Trigonal Ti2Mo2SeTe7 from first principles

This crystal was built from W2Mo2SeTe7 (P3m1; itself made from MoTe2 by substitution) by replacing W by Ti.

We optimised the atoms and lattice with plane-wave rev-vdW-DF2 in VASP, keeping the symmetry.

Computing times, on virtual CPUs of a shared server
Method | k-points | One run
rev-vdW-DF2 (VASP) | 10×10×1 | 3.8 min on 12 CPUs
One run is the wall time to compute the 12-atom cell from scratch, at fixed geometry with those k-points, plus any analysis of its bands, orbitals and charges, which differs between methods.

The density of states is a broadened average over interpolated bands, and can be 20% or more from the value at the Fermi level itself.

The crystal is trigonal (P3m1). Its primitive cell in fractional coordinates:
a, b, c = 3.596, 3.596, 27.28 Å; α, β, γ = 90°, 90°, 120°
Se 0.3333 0.6667 0.4379
Mo 0.3333 0.6667 0.127
Mo 0.3333 0.6667 0.6208
Te 0.3333 0.6667 0.3141
Te 0.6667 0.3333 0.0614
Te 0.6667 0.3333 0.1927
Te 0.3333 0.6667 0.8072
Te 0.6667 0.3333 0.5551
Te 0.6667 0.3333 0.6864
Te 0.3333 0.6667 0.9405
Ti 0.6667 0.3333 0.3833
Ti 0.6667 0.3333 0.8738

Method | Formation energy (eV/atom) | Volume per atom (Å³) | Density of states within 0.4 eV of E_F (states/eV per atom)
rev-vdW-DF2 | −0.479 | 25.46 | 0.47

It has no band gap in rev-vdW-DF2, and the states at the Fermi level are mainly Ti d and Te p.